Relaxed structures: WMo3S6Se2

In WMo3S6Se2, one S atom in 18 (site 4 of 6) was replaced by P, As or Bi. All runs used one cell of 36 atoms, in which the atoms and the lattice relaxed.

P substituting for S (site 4 of 6) in WMo3S6Se2 (P3m1), 1 in 18, spin-polarized, relaxed in PBE+D3(BJ) (VASP):
{"group": "P31m", "cell": {"a": 5.52, "c": 24.275}, "sites": [["Mo", "1a", 0, 0, 0.3736], ["Mo", "1a", 0, 0, 0.8755], ["Mo", "2b", "1/3", "2/3", 0.3732], ["Mo", "2b", "1/3", "2/3", 0.8755], ["Mo", "3c", 0, 0.3333, 0.6188], ["P", "1a", 0, 0, 0.1969], ["S", "1a", 0, 0, 0.5555], ["S", "2b", "1/3", "2/3", 0.1956], ["S", "2b", "1/3", "2/3", 0.5555], ["S", "3c", 0, 0.3313, 0.3094], ["S", "3c", 0, 0.3333, 0.9396], ["S", "3c", 0, 0.3333, 0.8116], ["S", "3c", 0, 0.334, 0.4372], ["Se", "1a", 0, 0, 0.0612], ["Se", "1a", 0, 0, 0.6897], ["Se", "2b", "1/3", "2/3", 0.0606], ["Se", "2b", "1/3", "2/3", 0.6897], ["W", "3c", 0, 0.3331, 0.1325]]}

As substituting for S (site 4 of 6) in WMo3S6Se2 (P3m1), 1 in 18, spin-polarized, relaxed in PBE+D3(BJ) (VASP):
{"group": "P31m", "cell": {"a": 5.523, "c": 24.36}, "sites": [["As", "1a", 0, 0, 0.2018], ["Mo", "1a", 0, 0, 0.3747], ["Mo", "1a", 0, 0, 0.8749], ["Mo", "2b", "1/3", "2/3", 0.3743], ["Mo", "2b", "1/3", "2/3", 0.875], ["Mo", "3c", 0, 0.3333, 0.6191], ["S", "1a", 0, 0, 0.5561], ["S", "2b", "1/3", "2/3", 0.1938], ["S", "2b", "1/3", "2/3", 0.5561], ["S", "3c", 0, 0.3319, 0.3107], ["S", "3c", 0, 0.3331, 0.9387], ["S", "3c", 0, 0.3334, 0.8113], ["S", "3c", 0, 0.3339, 0.4381], ["Se", "1a", 0, 0, 0.0608], ["Se", "1a", 0, 0, 0.6898], ["Se", "2b", "1/3", "2/3", 0.0589], ["Se", "2b", "1/3", "2/3", 0.6898], ["W", "3c", 0, 0.3359, 0.1308]]}

Bi substituting for S (site 4 of 6) in WMo3S6Se2 (P3m1), 1 in 18, relaxed in PBE+D3(BJ) (VASP):
{"group": "P31m", "cell": {"a": 5.51, "c": 25.001}, "sites": [["Bi", "1a", 0, 0, 0.2099], ["Mo", "1a", 0, 0, 0.382], ["Mo", "1a", 0, 0, 0.8715], ["Mo", "2b", "1/3", "2/3", 0.3826], ["Mo", "2b", "1/3", "2/3", 0.8716], ["Mo", "3c", 0, 0.6667, 0.6221], ["S", "1a", 0, 0, 0.5605], ["S", "2b", "1/3", "2/3", 0.1833], ["S", "2b", "1/3", "2/3", 0.5605], ["S", "3c", 0, 0.6646, 0.3201], ["S", "3c", 0, 0.6666, 0.8094], ["S", "3c", 0, 0.667, 0.9338], ["S", "3c", 0, 0.6673, 0.4446], ["Se", "1a", 0, 0, 0.0532], ["Se", "1a", 0, 0, 0.691], ["Se", "2b", "1/3", "2/3", 0.0509], ["Se", "2b", "1/3", "2/3", 0.691], ["W", "3c", 0, 0.6631, 0.1208]]}
